Relaxed structures: Ni6InSn

One point defect at a time was put into Ni6InSn: In-on-Ni antisite (site 1 of 2); Ni vacancy (site 2 of 2). The perfect cell has 24 atoms. Its lattice was held, and the atoms relaxed.

A neutral In-on-Ni antisite (site 1 of 2) in Ni6InSn (P-6m2), 24-atom cell, relaxed in r2SCAN:
24
Lattice="5.2631 0 4.1895 -2.6316 4.558 4.1895 -2.6316 -4.558 4.1895" pbc="T T T"
In -1.138 -2.381 4.189
Ni -2.607 0.006 4.192
In 0.055 0.125 4.231
Ni 2.638 0.136 4.16
Ni -1.43 2.205 4.219
Sn 2.568 -1.455 6.167
Ni -1.298 -3.784 6.308
Ni 1.218 -3.72 6.271
Ni -0.017 -1.556 6.329
Ni -1.433 0.805 6.297
Ni 1.402 0.82 6.31
Ni 3.893 0.791 6.284
Ni 2.622 2.934 6.259
Ni -2.635 3.016 6.261
Sn 0.004 3.036 6.284
Sn -2.719 -1.497 6.401
Ni -1.271 2.27 8.339
In 2.551 4.448 8.338
Ni -1.21 -2.286 8.39
Ni 1.323 -2.304 8.377
Ni -2.602 -0.035 8.419
In 0.004 -0.002 8.379
Ni 1.375 2.191 8.368
Ni 1.339 0.793 10.429

A neutral In-on-Ni antisite (site 1 of 2) in Ni6InSn (P-6m2), 24-atom cell, relaxed in PBEsol:
24
Lattice="5.2464 0 4.1759 -2.6232 4.5435 4.1759 -2.6232 -4.5435 4.1759" pbc="T T T"
Ni 2.63 0.134 4.146
In -1.142 -2.37 4.176
Ni -2.6 0.007 4.178
In 0.054 0.122 4.215
Ni -1.424 2.199 4.206
Sn 2.561 -1.451 6.147
Ni 2.614 2.928 6.24
Ni -2.626 3.005 6.241
Ni -1.293 -3.772 6.286
Ni 1.219 -3.71 6.251
Ni -0.016 -1.55 6.307
Ni -1.424 0.799 6.277
Ni 1.395 0.816 6.288
Ni 3.883 0.787 6.264
Sn 0.004 3.027 6.264
Sn -2.709 -1.492 6.38
Ni 1.317 -2.296 8.35
Ni 1.369 2.186 8.341
Ni -1.271 2.261 8.312
In 2.545 4.436 8.313
Ni -1.208 -2.279 8.363
Ni -2.593 -0.03 8.392
In 0.004 -0.002 8.352
Ni 1.334 0.789 10.397

A neutral Ni vacancy (site 2 of 2) in Ni6InSn (P-6m2), 24-atom cell, relaxed in r2SCAN:
23
Lattice="5.2631 0 4.1895 -2.6316 4.558 4.1895 -2.6316 -4.558 4.1895" pbc="T T T"
Ni -1.249 -2.326 4.19
Ni 1.233 -2.296 4.185
In -0.014 0.008 4.189
Ni 2.605 0.08 4.194
Ni -1.392 2.246 4.194
Ni -1.239 -3.761 6.261
Ni 0.006 -1.604 6.308
Sn 2.594 -1.587 6.286
Sn -2.627 -1.522 6.284
Ni 3.89 0.725 6.254
Ni -3.768 0.84 6.278
Ni -1.315 0.827 6.314
Ni 1.355 0.767 6.314
Ni 2.652 2.843 6.29
Ni -2.618 3.001 6.254
Sn 0.04 3.105 6.282
Ni -1.242 -2.314 8.379
Ni 1.243 -2.296 8.384
Ni -2.653 0.072 8.374
Ni 2.623 0.082 8.374
Ni 1.352 2.258 8.379
In -0.044 0.028 8.504
In -0.047 0.024 12.443

A neutral Ni vacancy (site 2 of 2) in Ni6InSn (P-6m2), 24-atom cell, relaxed in PBEsol:
23
Lattice="5.2464 0 4.1759 -2.6232 4.5435 4.1759 -2.6232 -4.5435 4.1759" pbc="T T T"
Ni -1.246 -2.316 4.176
Ni 1.23 -2.289 4.17
In -0.012 0.007 4.176
Ni 2.597 0.079 4.182
Ni -1.384 2.239 4.182
Ni -1.24 -3.748 6.24
Ni 3.881 0.722 6.234
Ni -2.609 2.995 6.233
Ni 0.003 -1.596 6.288
Sn 2.584 -1.585 6.266
Sn -2.62 -1.516 6.264
Ni -3.755 0.837 6.258
Ni -1.308 0.821 6.294
Ni 1.348 0.762 6.295
Ni 2.644 2.833 6.27
Sn 0.041 3.098 6.262
Ni -2.644 0.074 8.348
Ni 2.616 0.079 8.346
Ni -1.241 -2.307 8.351
Ni 1.237 -2.291 8.356
Ni 1.35 2.25 8.352
In -0.045 0.028 8.481
In -0.047 0.025 12.399
